Relaxed structures: GeTa3C3Sn

In GeTa3C3Sn, every Ta atom was replaced by Ti, V, Zr or Nb. Each began in the structure of GeTa3C3Sn, and the atoms and the lattice relaxed within its symmetry.

GeTa3C3Sn (Amm2), relaxed in PBEsol (our DFT code):
{"group": "Amm2", "cell": {"a": 3.4, "b": 7.405, "c": 10.528}, "sites": [["C", "2a", 0, 0, 0.5024], ["C", "4e", 0.5, 0.2432, 0.2477], ["Ge", "2a", 0, 0, 0.0167], ["Sn", "2b", 0.5, 0, 0.3708], ["Ta", "2b", 0.5, 0, 0.8287], ["Ta", "4d", 0, 0.202, 0.643]]}

GeTa3C3Sn (Amm2), relaxed in LDA (GPAW):
{"group": "Amm2", "cell": {"a": 3.38, "b": 7.338, "c": 10.411}, "sites": [["C", "2a", 0, 0, 0.5011], ["C", "4e", 0.5, 0.2426, 0.2477], ["Ge", "2a", 0, 0, 0.0167], ["Sn", "2b", 0.5, 0, 0.3709], ["Ta", "2b", 0.5, 0, 0.8294], ["Ta", "4d", 0, 0.2015, 0.6432]]}

GeTa3C3Sn (Amm2), relaxed in HISS (our DFT code):
{"group": "Amm2", "cell": {"a": 3.445, "b": 7.403, "c": 10.385}, "sites": [["C", "2a", 0, 0, 0.4984], ["C", "4e", 0.5, 0.2442, 0.2469], ["Ge", "2a", 0, 0, 0.0168], ["Sn", "2b", 0.5, 0, 0.3705], ["Ta", "2b", 0.5, 0, 0.8322], ["Ta", "4d", 0, 0.2001, 0.6441]]}

GeTi3C3Sn (Amm2), unstable to distortion according to a learned potential, relaxed in r2SCAN (our DFT code):
{"group": "Amm2", "cell": {"a": 3.417, "b": 7.271, "c": 10.408}, "sites": [["C", "2a", 0, 0, 0.5069], ["C", "4e", 0.5, 0.2435, 0.7454], ["Ge", "2a", 0, 0, 0.0133], ["Sn", "2b", 0.5, 0, 0.3732], ["Ti", "2b", 0.5, 0, 0.8366], ["Ti", "4d", 0, 0.2113, 0.6395]]}

GeTi3C3Sn (Amm2), unstable to distortion according to a learned potential, relaxed in HISS (our DFT code):
{"group": "Amm2", "cell": {"a": 3.379, "b": 7.207, "c": 10.402}, "sites": [["C", "2a", 0, 0, 0.5048], ["C", "4e", 0.5, 0.2425, 0.7461], ["Ge", "2a", 0, 0, 0.0156], ["Sn", "2b", 0.5, 0, 0.3733], ["Ti", "2b", 0.5, 0, 0.8353], ["Ti", "4d", 0, 0.2095, 0.6394]]}

GeTi3C3Sn (Amm2), unstable to distortion according to a learned potential, relaxed in HSE06 (our DFT code):
{"group": "Amm2", "cell": {"a": 3.388, "b": 7.253, "c": 10.421}, "sites": [["C", "2a", 0, 0, 0.5058], ["C", "4e", 0.5, 0.2423, 0.7456], ["Ge", "2a", 0, 0, 0.0158], ["Sn", "2b", 0.5, 0, 0.3728], ["Ti", "2b", 0.5, 0, 0.8355], ["Ti", "4d", 0, 0.209, 0.6395]]}

GeV3C3Sn (Amm2), relaxed in r2SCAN (our DFT code):
{"group": "Amm2", "cell": {"a": 3.339, "b": 7.04, "c": 9.986}, "sites": [["C", "2a", 0, 0, 0.5109], ["C", "4e", 0.5, 0.2489, 0.741], ["Ge", "2a", 0, 0, 0.0129], ["Sn", "2b", 0.5, 0, 0.3738], ["V", "2b", 0.5, 0, 0.8252], ["V", "4d", 0, 0.2002, 0.6476]]}

GeV3C3Sn (Amm2), relaxed in HISS (our DFT code):
{"group": "Amm2", "cell": {"a": 3.314, "b": 7.002, "c": 9.857}, "sites": [["C", "2a", 0, 0, 0.5075], ["C", "4e", 0.5, 0.2491, 0.7415], ["Ge", "2a", 0, 0, 0.014], ["Sn", "2b", 0.5, 0, 0.3723], ["V", "2b", 0.5, 0, 0.8266], ["V", "4d", 0, 0.1949, 0.6483]]}

GeV3C3Sn (Amm2), relaxed in HSE06 (our DFT code):
{"group": "Amm2", "cell": {"a": 3.327, "b": 7.033, "c": 9.887}, "sites": [["C", "2a", 0, 0, 0.5078], ["C", "4e", 0.5, 0.2482, 0.7409], ["Ge", "2a", 0, 0, 0.015], ["Sn", "2b", 0.5, 0, 0.3722], ["V", "2b", 0.5, 0, 0.826], ["V", "4d", 0, 0.1941, 0.6487]]}

GeZr3C3Sn (Amm2), unstable to distortion according to a learned potential, relaxed in r2SCAN (our DFT code):
{"group": "Amm2", "cell": {"a": 3.632, "b": 7.67, "c": 10.904}, "sites": [["C", "2a", 0, 0, 0.4996], ["C", "4e", 0.5, 0.2492, 0.2492], ["Ge", "2a", 0, 0, 0.01], ["Sn", "2b", 0.5, 0, 0.3744], ["Zr", "2b", 0.5, 0, 0.8423], ["Zr", "4d", 0, 0.2182, 0.6377]]}

GeZr3C3Sn (Amm2), unstable to distortion according to a learned potential, relaxed in HISS (our DFT code):
{"group": "Amm2", "cell": {"a": 3.609, "b": 7.624, "c": 10.866}, "sites": [["C", "2a", 0, 0, 0.4981], ["C", "4e", 0.5, 0.25, 0.2496], ["Ge", "2a", 0, 0, 0.0105], ["Sn", "2b", 0.5, 0, 0.3746], ["Zr", "2b", 0.5, 0, 0.8427], ["Zr", "4d", 0, 0.2184, 0.6374]]}

GeZr3C3Sn (Amm2), unstable to distortion according to a learned potential, relaxed in HSE06 (our DFT code):
{"group": "Amm2", "cell": {"a": 3.602, "b": 7.658, "c": 10.912}, "sites": [["C", "2a", 0, 0, 0.4986], ["C", "4e", 0.5, 0.2495, 0.7494], ["Ge", "2a", 0, 0, 0.0116], ["Sn", "2b", 0.5, 0, 0.3742], ["Zr", "2b", 0.5, 0, 0.8421], ["Zr", "4d", 0, 0.2168, 0.6374]]}

GeNb3C3Sn (Amm2), relaxed in LDA (GPAW):
{"group": "Amm2", "cell": {"a": 3.395, "b": 7.362, "c": 10.31}, "sites": [["C", "2a", 0, 0, 0.4988], ["C", "4e", 0.5, 0.2443, 0.2473], ["Ge", "2a", 0, 0, 0.0187], ["Nb", "2b", 0.5, 0, 0.8324], ["Nb", "4d", 0, 0.2001, 0.643], ["Sn", "2b", 0.5, 0, 0.3694]]}

GeNb3C3Sn (Amm2), relaxed in r2SCAN (our DFT code):
{"group": "Amm2", "cell": {"a": 3.475, "b": 7.463, "c": 10.433}, "sites": [["C", "2a", 0, 0, 0.4987], ["C", "4e", 0.5, 0.2452, 0.2465], ["Ge", "2a", 0, 0, 0.0172], ["Nb", "2b", 0.5, 0, 0.8337], ["Nb", "4d", 0, 0.2009, 0.6437], ["Sn", "2b", 0.5, 0, 0.3701]]}

GeNb3C3Sn (Amm2), relaxed in HISS (our DFT code):
{"group": "Amm2", "cell": {"a": 3.444, "b": 7.422, "c": 10.345}, "sites": [["C", "2a", 0, 0, 0.4966], ["C", "4e", 0.5, 0.2448, 0.2468], ["Ge", "2a", 0, 0, 0.0179], ["Nb", "2b", 0.5, 0, 0.8342], ["Nb", "4d", 0, 0.1984, 0.6441], ["Sn", "2b", 0.5, 0, 0.3697]]}

GeNb3C3Sn (Amm2), relaxed in HSE06 (our DFT code):
{"group": "Amm2", "cell": {"a": 3.453, "b": 7.451, "c": 10.38}, "sites": [["C", "2a", 0, 0, 0.4973], ["C", "4e", 0.5, 0.2454, 0.2465], ["Ge", "2a", 0, 0, 0.0184], ["Nb", "2b", 0.5, 0, 0.8336], ["Nb", "4d", 0, 0.198, 0.6441], ["Sn", "2b", 0.5, 0, 0.3696]]}

GeZr3C3Sn (Amm2), held on the lattice of GeTa3C3Sn, relaxed in PBEsol (our DFT code):
{"group": "Amm2", "cell": {"a": 3.4, "b": 7.403, "c": 10.532}, "sites": [["C", "2a", 0, 0, 0.4926], ["C", "4e", 0.5, 0.2464, 0.2524], ["Ge", "2a", 0, 0, 0.0204], ["Sn", "2b", 0.5, 0, 0.3672], ["Zr", "2b", 0.5, 0, 0.8446], ["Zr", "4d", 0, 0.2102, 0.6353]]}

GeZr3C3Sn (Amm2), held on the lattice of GeTa3C3Sn, relaxed in r2SCAN (our DFT code):
{"group": "Amm2", "cell": {"a": 3.458, "b": 7.42, "c": 10.503}, "sites": [["C", "2a", 0, 0, 0.4944], ["C", "4e", 0.5, 0.245, 0.252], ["Ge", "2a", 0, 0, 0.0154], ["Sn", "2b", 0.5, 0, 0.3699], ["Zr", "2b", 0.5, 0, 0.8442], ["Zr", "4d", 0, 0.2146, 0.636]]}

GeZr3C3Sn (Amm2), held on the lattice of GeTa3C3Sn, relaxed in HISS (our DFT code):
{"group": "Amm2", "cell": {"a": 3.446, "b": 7.402, "c": 10.383}, "sites": [["C", "2a", 0, 0, 0.4927], ["C", "4e", 0.5, 0.2471, 0.2524], ["Ge", "2a", 0, 0, 0.0174], ["Sn", "2b", 0.5, 0, 0.3688], ["Zr", "2b", 0.5, 0, 0.8454], ["Zr", "4d", 0, 0.2139, 0.6355]]}

GeZr3C3Sn (Amm2), held on the lattice of GeTa3C3Sn, relaxed in HSE06 (our DFT code):
{"group": "Amm2", "cell": {"a": 3.449, "b": 7.433, "c": 10.439}, "sites": [["C", "2a", 0, 0, 0.493], ["C", "4e", 0.5, 0.2474, 0.2522], ["Ge", "2a", 0, 0, 0.0183], ["Sn", "2b", 0.5, 0, 0.3683], ["Zr", "2b", 0.5, 0, 0.845], ["Zr", "4d", 0, 0.2126, 0.6355]]}
